Magnetic moments of LiEu4B3N6 (Im-3m)

The starting structure is Materials Project mp-1097959.

Method
VASP relaxed the atoms and the lattice in PBE+U, with PBE PAW potentials (Li_sv, B, N, Eu), a 520 eV cutoff, Gaussian smearing of 0.05 eV, U = 6 eV on Eu f and 5×5×5 k-points along the computed cell's own vectors. The spins are collinear and spin–orbit coupling is left out, so no moment has an orbital part. An atom's moment is the part within a sphere round it, so the atoms' moments needn't add up to the cell's. In a test, a search of spin orders like the one below ended with antiparallel spins for three in four known antiferromagnets, and with parallel ones for seven in eight ferromagnets.

Computing times, on virtual CPUs of a shared Intel Xeon server
Method | k-points | Work | Runs | Total CPU time
PBE+U (VASP) | 5×5×5 | 1 cell of 14 atoms, relaxed | 6 | 2.7 h
A total includes any relaxation, mostly from another method's geometry, and further runs for band edges, spin states, other properties or references, whose cells and meshes can differ.

The PBE+U formation energy is against the pure elements, each relaxed by the same method. It includes the fitted corrections of Wang et al. (2021) that the Materials Project uses: −0.361 eV for each N. In a test on known compounds, such values lay typically 0.05 eV per atom from measured enthalpies, and over 0.18 in one case of ten. It doesn't show whether the crystal is stable against other compounds.

Structure
The crystal is cubic (Im-3m). Its 14-atom cell in JSON:
{"lattice_angstrom": [[-3.7215, 3.7215, 3.7215], [3.7215, -3.7215, 3.7215], [3.7215, 3.7215, -3.7215]], "species": ["Li", "B", "B", "B", "N", "N", "N", "N", "N", "N", "Eu", "Eu", "Eu", "Eu"], "fractional": [[0.0, 0.0, 0.0], [0.5, 0.5, 0.0], [0.5, 0.0, 0.5], [0.0, 0.5, 0.5], [0.6816, 0.6816, 0.0], [0.3184, 0.0, 0.3184], [0.0, 0.3184, 0.3184], [0.3184, 0.3184, 0.0], [0.6816, 0.0, 0.6816], [0.0, 0.6816, 0.6816], [0.0, 0.0, 0.5], [0.0, 0.5, 0.0], [0.5, 0.0, 0.0], [0.5, 0.5, 0.5]]}

Spin moments in μB, in the same order of atoms:
PBE+U: 0.00 0.00 0.00 0.00 −0.04 −0.04 −0.04 −0.04 −0.04 −0.04 6.72 6.72 6.72 6.72

Results
Net spin moment of the 14-atom cell: PBE+U gives 28.00 μB
Formation energy: PBE+U gives −1.241 eV/atom
Volume: PBE+U gives 14.73 Å³ per atom

In PBE+U the state given has parallel spins, and a gap at the computed k-points. Its spins started with sizes of 7 μB on Eu. The crystal was first relaxed from a start with parallel spins, and two other patterns of signs were then tried at that geometry. The first state is the one given. The nearest other had antiparallel spins that cancel, and lay 8 meV per atom of Eu above it. So small a difference leaves the true order open. The relaxation kept the symmetry of the atoms and their starting spins. Any distortions of under 0.02 Å were then averaged out.

Experiment
The measured lattice constant a is 7.425 Å (Somer et al., 2000; one of 2 reports), while PBE+U gives 7.443 Å.